Relaxed structures: Li2TaNbO6

In Li2TaNbO6, a fraction x of the Ta atoms was replaced by Bi. Every composition used one cell of 20 atoms with 2 of these sites, and the atoms and the lattice relaxed.

Li2BiNbO6 (R3), relaxed in PBEsol:
{"group": "R3", "cell": {"a": 5.22, "c": 14.005}, "sites": [["Bi", "3a", 0, 0, 0.5043], ["Li", "3a", 0, 0, 0.2159], ["Li", "3a", 0, 0, 0.7235], ["Nb", "3a", 0, 0, 0.0043], ["O", "9b", 0.0028, 0.3656, 0.2699], ["O", "9b", 0.0093, 0.7069, 0.0995]]}
